Relaxed structures: BaO2

Biaxial strain was applied to BaO2 in the (001) plane. Positive strain is tensile. The atoms and the rest of the lattice relaxed, so that the only stress is the imposed one.

BaO2 (I4/mmm), relaxed in vdW-DF2 (SIESTA):
{"group": "I4/mmm", "cell": {"a": 3.917, "c": 7.145}, "sites": [["Ba", "2a", 0, 0, 0], ["O", "4e", 0, 0, 0.3894]]}

BaO2 (I4/mmm), -2.4% biaxial strain in the (001) plane, relaxed in PBEsol (VASP) (doubtful):
{"group": "I4/mmm", "cell": {"a": 3.683, "c": 6.838}, "sites": [["Ba", "2a", 0, 0, 0], ["O", "4e", 0, 0, 0.3918]]}

BaO2 (I4/mmm), -2.4% biaxial strain in the (001) plane, relaxed in PBE (Quantum ESPRESSO):
{"group": "I4/mmm", "cell": {"a": 3.758, "c": 7.082}, "sites": [["Ba", "2a", 0, 0, 0], ["O", "4e", 0, 0, 0.3938]]}

BaO2 (I4/mmm), -2.4% biaxial strain in the (001) plane, relaxed in r2SCAN (VASP):
{"group": "I4/mmm", "cell": {"a": 3.718, "c": 6.944}, "sites": [["Ba", "2a", 0, 0, 0], ["O", "4e", 0, 0, 0.3924]]}

BaO2 (I4/mmm), -2.4% biaxial strain in the (001) plane, relaxed in vdW-DF2 (SIESTA):
{"group": "I4/mmm", "cell": {"a": 3.823, "c": 7.241}, "sites": [["Ba", "2a", 0, 0, 0], ["O", "4e", 0, 0, 0.3906]]}

BaO2 (I4/mmm), -1.2% biaxial strain in the (001) plane, relaxed in PBEsol (VASP) (doubtful):
{"group": "I4/mmm", "cell": {"a": 3.728, "c": 6.796}, "sites": [["Ba", "2a", 0, 0, 0], ["O", "4e", 0, 0, 0.3912]]}

BaO2 (I4/mmm), -1.2% biaxial strain in the (001) plane, relaxed in PBE (Quantum ESPRESSO):
{"group": "I4/mmm", "cell": {"a": 3.804, "c": 7.023}, "sites": [["Ba", "2a", 0, 0, 0], ["O", "4e", 0, 0, 0.393]]}

BaO2 (I4/mmm), -1.2% biaxial strain in the (001) plane, relaxed in r2SCAN (VASP):
{"group": "I4/mmm", "cell": {"a": 3.763, "c": 6.898}, "sites": [["Ba", "2a", 0, 0, 0], ["O", "4e", 0, 0, 0.3918]]}

BaO2 (I4/mmm), -1.2% biaxial strain in the (001) plane, relaxed in vdW-DF2 (SIESTA):
{"group": "I4/mmm", "cell": {"a": 3.87, "c": 7.193}, "sites": [["Ba", "2a", 0, 0, 0], ["O", "4e", 0, 0, 0.39]]}

BaO2 (I4/mmm), +1.2% biaxial strain in the (001) plane, relaxed in PBEsol (VASP) (doubtful):
{"group": "I4/mmm", "cell": {"a": 3.819, "c": 6.712}, "sites": [["Ba", "2a", 0, 0, 0], ["O", "4e", 0, 0, 0.39]]}

BaO2 (I4/mmm), +1.2% biaxial strain in the (001) plane, relaxed in PBE (Quantum ESPRESSO):
{"group": "I4/mmm", "cell": {"a": 3.896, "c": 6.917}, "sites": [["Ba", "2a", 0, 0, 0], ["O", "4e", 0, 0, 0.3916]]}

BaO2 (I4/mmm), +1.2% biaxial strain in the (001) plane, relaxed in r2SCAN (VASP):
{"group": "I4/mmm", "cell": {"a": 3.855, "c": 6.818}, "sites": [["Ba", "2a", 0, 0, 0], ["O", "4e", 0, 0, 0.3907]]}

BaO2 (I4/mmm), +1.2% biaxial strain in the (001) plane, relaxed in vdW-DF2 (SIESTA):
{"group": "I4/mmm", "cell": {"a": 3.964, "c": 7.096}, "sites": [["Ba", "2a", 0, 0, 0], ["O", "4e", 0, 0, 0.3888]]}

BaO2 (I4/mmm), +2.4% biaxial strain in the (001) plane, relaxed in PBEsol (VASP) (doubtful):
{"group": "I4/mmm", "cell": {"a": 3.864, "c": 6.674}, "sites": [["Ba", "2a", 0, 0, 0], ["O", "4e", 0, 0, 0.3894]]}

BaO2 (I4/mmm), +2.4% biaxial strain in the (001) plane, relaxed in PBE (Quantum ESPRESSO):
{"group": "I4/mmm", "cell": {"a": 3.943, "c": 6.868}, "sites": [["Ba", "2a", 0, 0, 0], ["O", "4e", 0, 0, 0.3909]]}

BaO2 (I4/mmm), +2.4% biaxial strain in the (001) plane, relaxed in r2SCAN (VASP):
{"group": "I4/mmm", "cell": {"a": 3.901, "c": 6.78}, "sites": [["Ba", "2a", 0, 0, 0], ["O", "4e", 0, 0, 0.3901]]}

BaO2 (I4/mmm), +2.4% biaxial strain in the (001) plane, relaxed in vdW-DF2 (SIESTA):
{"group": "I4/mmm", "cell": {"a": 4.011, "c": 7.05}, "sites": [["Ba", "2a", 0, 0, 0], ["O", "4e", 0, 0, 0.3882]]}

BaO2 (I4/mmm), +2.4% biaxial strain in the (001) plane, other dimensions held, relaxed in PBEsol (VASP) (doubtful):
{"group": "I4/mmm", "cell": {"a": 3.864, "c": 6.752}, "sites": [["Ba", "2a", 0, 0, 0], ["O", "4e", 0, 0, 0.3904]]}

BaO2 (I4/mmm), +2.4% biaxial strain in the (001) plane, other dimensions held, relaxed in PBE (Quantum ESPRESSO):
{"group": "I4/mmm", "cell": {"a": 3.943, "c": 6.965}, "sites": [["Ba", "2a", 0, 0, 0], ["O", "4e", 0, 0, 0.3921]]}

BaO2 (I4/mmm), +2.4% biaxial strain in the (001) plane, other dimensions held, relaxed in r2SCAN (VASP):
{"group": "I4/mmm", "cell": {"a": 3.901, "c": 6.859}, "sites": [["Ba", "2a", 0, 0, 0], ["O", "4e", 0, 0, 0.3911]]}

BaO2 (I4/mmm), +2.4% biaxial strain in the (001) plane, other dimensions held, relaxed in vdW-DF2 (SIESTA):
{"group": "I4/mmm", "cell": {"a": 4.011, "c": 7.144}, "sites": [["Ba", "2a", 0, 0, 0], ["O", "4e", 0, 0, 0.3893]]}
